Relaxed structures: Ta

Films of Ta with (001) faces were cut to different thicknesses. Each has the bulk's composition, and bare surfaces. The in-plane lattice was held at the bulk's, and all atoms relaxed.

The (001) surface of Ta (Im-3m), 5.0 Å film, relaxed in PBE (GPAW):
3
Lattice="3.3188 0 0 0 3.3188 0 0 0 16.3182" pbc="T T F"
Ta 1.659 1.659 6.713
Ta 0 0 8.159
Ta 1.659 1.659 9.605

The (001) surface of Ta (Im-3m), 6.6 Å film, relaxed in PBE (GPAW):
4
Lattice="3.3188 0 0 0 3.3188 0 0 0 17.9772" pbc="T T F"
Ta 1.659 1.659 6.636
Ta 0 0 8.154
Ta 1.659 1.659 9.824
Ta 0 0 11.342

The (001) surface of Ta (Im-3m), 8.3 Å film, relaxed in PBE (GPAW):
5
Lattice="3.3188 0 0 0 3.3188 0 0 0 19.6363" pbc="T T F"
Ta 1.659 1.659 6.684
Ta 0 0 8.131
Ta 1.659 1.659 9.818
Ta 0 0 11.505
Ta 1.659 1.659 12.952

The (001) surface of Ta (Im-3m), 10.0 Å film, relaxed in PBE (GPAW):
6
Lattice="3.3188 0 0 0 3.3188 0 0 0 21.2954" pbc="T T F"
Ta 1.659 1.659 6.678
Ta 0 0 8.14
Ta 1.659 1.659 9.778
Ta 0 0 11.517
Ta 1.659 1.659 13.155
Ta 0 0 14.618
